Relaxed structures: TaNb3PN3

One point defect at a time was put into TaNb3PN3: P-on-N antisite (site 1 of 3); H interstitial. The perfect cell has 32 atoms. Its lattice was held, and the atoms relaxed.

A neutral P-on-N antisite (site 1 of 3) in TaNb3PN3 (Pm), 32-atom cell, relaxed in r2SCAN:
32
Lattice="0 5.9891 5.2956 0 -5.9945 5.3016 6.1037 -0.0027 5.2986" pbc="T T T"
Nb 1.526 -2.972 4.236
Ta 1.526 0.039 4.365
Ta 4.593 0.041 4.358
Nb 1.526 2.954 4.363
P 1.526 -4.49 6.114
N 1.526 1.489 6.114
P 1.526 -1.545 6.19
P 4.579 -1.506 6.171
N 4.562 1.49 6.162
P 1.526 4.524 6.188
Nb 0.004 0.089 7.09
Nb 3.048 0.089 7.09
Nb 0.005 2.893 7.097
Nb 3.047 2.893 7.097
Nb 3.123 -3.051 7.201
Nb 6.034 0.048 7.184
N 3.063 -1.484 8.841
N 6.094 -1.469 8.846
N 0.004 1.476 8.841
N 3.048 1.476 8.841
N 3.061 4.523 8.843
N 3.082 -4.514 8.921
N 6.073 1.477 8.918
Ta 1.526 -0.032 9.533
Nb 4.596 -3.043 9.658
Ta 4.562 0.038 9.657
Nb 4.559 2.949 9.655
P 4.576 -1.509 11.47
N 4.593 1.488 11.46
Nb 6.032 -3.053 12.5
Nb 3.122 0.046 12.483
N 6.093 -1.487 14.14

A neutral P-on-N antisite (site 1 of 3) in TaNb3PN3 (Pm), 32-atom cell, relaxed in PBEsol:
32
Lattice="0 5.9573 5.2578 0 -5.9647 5.266 6.0626 -0.0037 5.2619" pbc="T T T"
Nb 1.516 -2.957 4.201
Ta 1.516 0.039 4.332
Ta 4.565 0.043 4.328
Nb 1.516 2.937 4.329
P 1.516 -4.467 6.071
P 1.516 -1.543 6.149
P 4.548 -1.501 6.13
N 1.516 1.482 6.071
N 4.535 1.483 6.119
P 1.516 4.502 6.145
Nb 0.004 0.091 7.041
Nb 3.027 0.091 7.041
Nb 0.005 2.874 7.05
Nb 3.026 2.874 7.05
Nb 5.991 0.051 7.137
Nb 3.105 -3.04 7.156
N 3.045 -1.484 8.779
N 6.051 -1.468 8.783
N 0.005 1.47 8.781
N 3.026 1.47 8.781
N 3.042 4.493 8.779
N 3.06 -4.489 8.861
N 6.034 1.472 8.857
Ta 1.516 -0.034 9.462
Nb 4.568 -3.031 9.591
Ta 4.529 0.039 9.59
Nb 4.526 2.93 9.587
P 4.545 -1.504 11.392
N 4.559 1.479 11.381
Nb 5.989 -3.044 12.418
Nb 3.103 0.047 12.399
N 6.049 -1.487 14.041

A neutral H interstitial in TaNb3PN3 (Pm), 32-atom cell, relaxed in r2SCAN:
33
Lattice="0 5.9891 5.2956 0 -5.9945 5.3016 6.1037 -0.0027 5.2986" pbc="T T T"
Nb 1.525 -3.05 4.35
Ta 1.528 0.013 4.356
Ta 4.576 0.013 4.356
Nb 1.529 2.945 4.352
N 1.53 1.473 6.137
N 4.574 1.473 6.137
N 1.507 -4.506 6.155
P 1.527 -1.526 6.196
P 4.577 -1.526 6.196
P 1.492 4.458 6.207
Nb 0.009 -3.122 7.133
Nb 3.052 -3.115 7.131
Nb 0.006 0.078 7.117
Nb 3.052 0.073 7.111
Nb 6.098 0.078 7.117
Nb 3.052 2.883 7.119
N 0.006 -1.477 8.835
N 3.052 -1.522 8.803
N 6.098 -1.477 8.835
N 3.052 1.481 8.849
N 3.052 4.51 8.828
N 3.052 -4.543 8.881
N 0.001 1.454 8.885
N 6.103 1.454 8.885
Ta 1.483 0.006 9.624
Ta 4.621 0.006 9.624
Nb 4.579 2.939 9.646
Nb 4.574 -3.05 9.653
H 3.052 -0.112 10.599
P 4.612 -1.537 11.509
N 4.597 1.483 11.45
Nb 3.052 0.063 12.45
Nb 6.094 2.867 12.428

A neutral H interstitial in TaNb3PN3 (Pm), 32-atom cell, relaxed in PBEsol:
33
Lattice="0 5.9573 5.2578 0 -5.9647 5.266 6.0626 -0.0037 5.2619" pbc="T T T"
N 0.001 1.456 3.561
Nb 1.514 -3.035 4.318
Ta 1.518 0.015 4.324
Ta 4.545 0.015 4.324
Nb 1.519 2.93 4.318
N 1.499 -4.483 6.11
N 1.519 1.468 6.094
N 4.543 1.468 6.094
P 1.516 -1.519 6.156
P 4.546 -1.519 6.156
P 1.483 4.436 6.165
Nb 0.008 -3.11 7.086
Nb 3.031 -3.104 7.083
Nb 0.005 0.084 7.067
Nb 3.031 0.078 7.062
Nb 6.058 0.084 7.067
Nb 3.031 2.865 7.072
N 3.031 -1.517 8.74
N 3.031 -4.514 8.822
N 0.004 -1.478 8.771
N 6.059 -1.478 8.771
N 3.031 1.472 8.792
N 3.031 4.478 8.766
Nb 4.544 -3.035 9.584
Ta 1.474 0.009 9.556
Ta 4.589 0.009 9.556
Nb 4.548 2.923 9.576
H 3.031 -0.164 10.534
P 4.58 -1.528 11.431
N 4.564 1.475 11.367
Nb 6.054 2.847 12.344
Nb 3.031 0.068 12.364
N 6.061 1.448 14.085
